Relaxed structures: MgZnTe2

In MgZnTe2, one Te atom in 16 was replaced by P, As or I. All runs used one cell of 32 atoms, in which the atoms and the lattice relaxed.

P substituting for Te in MgZnTe2 (P-4m2), 1 in 16, relaxed in PBE (VASP):
{"group": "Fmm2", "cell": {"a": 17.724, "b": 17.771, "c": 12.705}, "sites": [["Mg", "8c", 0, 0.1128, 0.3625], ["Mg", "8c", 0, 0.126, 0.8757], ["Mg", "16e", 0.2494, 0.1239, 0.8756], ["P", "4a", 0, 0, 0.2441], ["Te", "4a", 0, 0, 0.7427], ["Te", "8b", 0.25, 0.25, 0.2426], ["Te", "8c", 0, 0.2478, 0.2442], ["Te", "8d", 0.2465, 0, 0.2411], ["Te", "16e", 0.123, 0.1247, 0.5046], ["Te", "16e", 0.1243, 0.1227, 0.0099], ["Zn", "8d", 0.1088, 0, 0.1399], ["Zn", "8d", 0.1269, 0, 0.6241], ["Zn", "16e", 0.124, 0.2497, 0.1231]]}

As substituting for Te in MgZnTe2 (P-4m2), 1 in 16, relaxed in PBE (VASP):
{"group": "Fmm2", "cell": {"a": 17.791, "b": 17.798, "c": 12.731}, "sites": [["As", "4a", 0, 0, 0.2438], ["Mg", "8c", 0, 0.1164, 0.367], ["Mg", "8c", 0, 0.1257, 0.8757], ["Mg", "16e", 0.2498, 0.1242, 0.8752], ["Te", "4a", 0, 0, 0.7428], ["Te", "8b", 0.25, 0.25, 0.2426], ["Te", "8c", 0, 0.2483, 0.2435], ["Te", "8d", 0.2478, 0, 0.2415], ["Te", "16e", 0.1238, 0.1248, 0.5055], ["Te", "16e", 0.1247, 0.1235, 0.0086], ["Zn", "8d", 0.1134, 0, 0.136], ["Zn", "8d", 0.1262, 0, 0.6245], ["Zn", "16e", 0.1243, 0.2495, 0.1237]]}

I substituting for Te in MgZnTe2 (P-4m2), 1 in 16, relaxed in PBE (VASP):
{"group": "Fmm2", "cell": {"a": 18.01, "b": 18.121, "c": 12.794}, "sites": [["I", "4a", 0, 0, 0.0021], ["Mg", "8d", 0.1251, 0, 0.3758], ["Mg", "8d", 0.13, 0, 0.8679], ["Mg", "16e", 0.1265, 0.25, 0.8746], ["Te", "4a", 0, 0, 0.506], ["Te", "8b", 0.25, 0.25, 0.0069], ["Te", "8c", 0, 0.2464, 0.5039], ["Te", "8d", 0.2494, 0, 0.0071], ["Te", "16e", 0.1245, 0.1257, 0.7429], ["Te", "16e", 0.127, 0.1248, 0.2442], ["Zn", "8c", 0, 0.1231, 0.6243], ["Zn", "8c", 0, 0.1427, 0.1402], ["Zn", "16e", 0.2488, 0.1254, 0.6232]]}
